GaYAlN3 (C2/m)

This crystal was modelled from ScInAlN3 (C2/m; itself made from ScN by substitution) by replacing Sc by Ga, then replacing In by Y.

Method
VASP relaxed the cell in PBEsol, with PBE PAW potentials (N, Al, Ga_d, Y_sv), a 520 eV cutoff, Gaussian smearing of 0.02 eV. That geometry also served for the hybrid HSE06@PBE (GPAW) and r2SCAN (VASP).

Computing times, on virtual CPUs of a shared server
Method | k-points | One run
PBEsol (VASP) | 8×5×8 | not given
r2SCAN (VASP) | 8×5×8 | not given
HSE06@PBE (GPAW) | 4×3×4 | 7.1 min on 4 CPUs
One run is the wall time to compute the 12-atom cell from scratch, at fixed geometry with those k-points, plus any analysis of its bands, orbitals and charges, which differs between methods.

A machine-learned potential finds that this structure, once disturbed, distorts and gains at least 59 meV per atom.

Structure
data_GaYAlN3
_symmetry_space_group_name_H-M 'C2/m'
_symmetry_Int_Tables_number 12
_cell_length_a 16.244
_cell_length_b 3.143
_cell_length_c 5.303
_cell_angle_alpha 90
_cell_angle_beta 108.43
_cell_angle_gamma 90
loop_
_atom_site_label
_atom_site_fract_x
_atom_site_fract_y
_atom_site_fract_z
N1 0.0723 0 0.3863
N2 0.2435 0 0.2657
N3 0.4271 0 0.0903
Al1 0 0 0
Al2 0 0.5 0.5
Ga1 0.6648 0 0.3188
Y1 0.1613 0 0.8119

Properties
Property | Method and value
Band gap (eV) | PBEsol gives 1.65, HSE06@PBE gives 2.87, r2SCAN gives 2.22
Formation energy (eV/atom) | PBEsol gives −1.002
Volume per atom (Å³) | PBEsol gives 10.70
Harmonic-mean electron mass (m_e) | PBEsol gives 0.417
Harmonic-mean hole mass (m_e) | PBEsol gives 0.65

In PBEsol the gap is indirect; the valence edge is mainly N p; the conduction edge is mainly Y d. The machine-learned potential MACE-MPA-0 has no result, as it relaxes the crystal to another structure.